Crystal record: ScHf3N2S2 (P3m1)

ScHf3N2S2 was modelled from ScHf3C2S2 (P3m1) by replacing C by N.

The geometry is from r2SCAN (500 eV cutoff) under symmetry constraints. Values from PBEsol and the machine-learned potential SevenNet-0 follow a separate relaxation.

Computing times, on virtual CPUs of a shared AMD EPYC server
Method | k-points | One run
r2SCAN | 12×12×3 | 74 s on 1 CPU
PBEsol | 12×12×3 | 42 s on 1 CPU
r2SCAN+SOC | 12×12×3 | 2.1 min on 2 CPUs
HSE06 | 10×10×3 | 79 s on 6 CPUs
HSE12s | 10×10×3 | 1.7 min on 6 CPUs
SevenNet-0 | n/a | under 1 s on 1 CPU
One run is the wall time to compute the 8-atom cell from scratch, at fixed geometry with those k-points, plus any analysis of its bands, orbitals and charges, which differs between methods.

The formation energy's elemental references include the S8 molecule. The resistivity is only the part that phonons cause in a perfect, ordered crystal, by the Boltzmann equation with harmonic phonons and no thermal expansion. In tests, half of 74 compounds measured 1.1 to 2 times r2SCAN's value, or 1.2 to 2.1 times PBEsol's, in part from their defects. A quarter measured more, carbides often several times as much, and a few about a third less than was computed. Spin-orbit coupling is left out, and can matter with Hf: in tests with Ta, W, Re, Ir and Pt, leaving it out put the resistivity 4 to 36% low. The mean over directions is the inverse of the mean conductivity, and is near a polycrystal's value.

Trigonal, P3m1 (No. 156), with a = 3.341 Å, c = 11.844 Å
N 1c (2/3, 1/3, 0.3966), 1c (2/3, 1/3, 0.8995)
S 1a (0, 0, 0.6480), 1b (1/3, 2/3, 0.1503)
Sc 1a (0, 0, 0.9966)
Hf 1a (0, 0, 0.2995), 1b (1/3, 2/3, 0.4963), 1b (1/3, 2/3, 0.7989)

Method | Formation energy (eV/atom) | Volume per atom (Å³) | Resistivity from phonons at 300 K (mean over directions), in μΩ cm | Bulk modulus (GPa)
r2SCAN | −1.809 | 14.31 | 39.9 | n/a
PBEsol | −1.789 | 13.95 | 28.1 | 186
SevenNet-0 | −1.698 | 14.48 | n/a | 148

It has no band gap in r2SCAN, and the states at the Fermi level are mainly Hf d. It has none in HSE06 or HSE12s either.

At 0 K, r2SCAN finds no imaginary vibration in a supercell of 256 atoms.